Orthorhombic MnFe3Co2Pd4 from first principles

This crystal was built from MnFe5Ni4 (Pmmm; itself made from NiFe by substitution) by replacing 40% of the Fe by Co in an ordered pattern, then replacing Ni by Pd.

Method
We optimised the atoms and lattice with plane-wave r2SCAN in our DFT code, keeping the symmetry. We then ran the hybrid HSE06 (our DFT code) on the result. For comparison we relaxed it with the machine-learned potential PET-OMat-S.

Computing times, on virtual CPUs of a shared AMD EPYC server
Method | k-points | One run
r2SCAN (our DFT code) | 13×9×3 | 3.3 min on 2 CPUs
r2SCAN (VASP) | 13×9×3 | not given
r2SCAN (our DFT code, second run) | 13×9×3 | 3.9 min on 4 CPUs
HSE06 (our DFT code) | 12×9×3 | 2.5 min on 16 CPUs
HSE03 (our DFT code) | 12×9×3 | 2.4 min on 16 CPUs
PET-OMat-S | n/a | under 1 s on 1 CPU
PBEsol+DMFT (w2dynamics) | 14×10×4 | not given
One run is the wall time to compute the 10-atom cell from scratch, at fixed geometry with those k-points, plus any analysis of its bands, orbitals and charges, which differs between methods. DMFT's k-points and times are for primitive cells, which can have fewer atoms, and one run covers its bands and all the iterations of its loop.

r2SCAN tends to overstate a metal's moments. The formation energy's elemental references include antiferromagnetic fcc Mn. HSE06 tends to make a metal's bands too wide and its moments too large, so a GGA is often nearer to measurement. The density of states is a broadened average over interpolated bands, and can be 20% or more from the value at the Fermi level itself. Bulk MnFe3Co2Pd4 was computed with parallel spins. At its relaxed geometry under PBEsol, the lower of two antiparallel starts ends within 15 meV per magnetic atom, so the true order is left open. That test may not hold for r2SCAN, which finds much larger moments.

Properties
Property | r2SCAN | HSE06 | PET-OMat-S
Formation energy (eV/atom) | −0.046 | n/a | 0.021
Spin moment per atom (μB) | 1.85 | 1.94 | n/a
Volume per atom (Å³) | 13.46 | n/a | 12.65
Bulk modulus (GPa) | n/a | n/a | 155
Density of states at E_F (states/eV per atom) | 0.70 | 0.39 | n/a

It has no band gap in r2SCAN, and the states at the Fermi level are mainly Fe d and Co d. It has none in HSE06 or HSE03 either. Dynamical mean-field theory (PBEsol+DMFT in w2dynamics; U = 7.3 eV and J = 0.88 eV on Co d; U = 6.6 eV and J = 0.82 eV on Fe d; U = 6 eV and J = 0.76 eV on Mn d; U = 5.1 eV and J = 0.7 eV on Pd d) describes the paramagnet at 600 K. Such results depend on U and J. The paramagnet is a bad metal, in which d electrons of Mn and Fe scatter too strongly to form quasiparticles, so it has no mass enhancement. It has unscreened d moments of up to 3.5 μB.

Stability
At 0 K, PET-OMat-S finds no imaginary vibration in a supercell of 80 atoms.

Structure
The crystal is orthorhombic (Pmm2). Its primitive cell in POSCAR format:
MnFe3Co2Pd4
1.0
2.688 0 0
0 3.7553 0
0 0 13.3338
Mn Fe Co Pd
1 3 2 4
Direct
0.5 0.5 0.0065
0 0 0.6983
0 0 0.2975
0 0 0.9047
0 0 0.5002
0 0 0.0874
0.5 0.5 0.6002
0.5 0.5 0.4015
0.5 0.5 0.1976
0.5 0.5 0.8061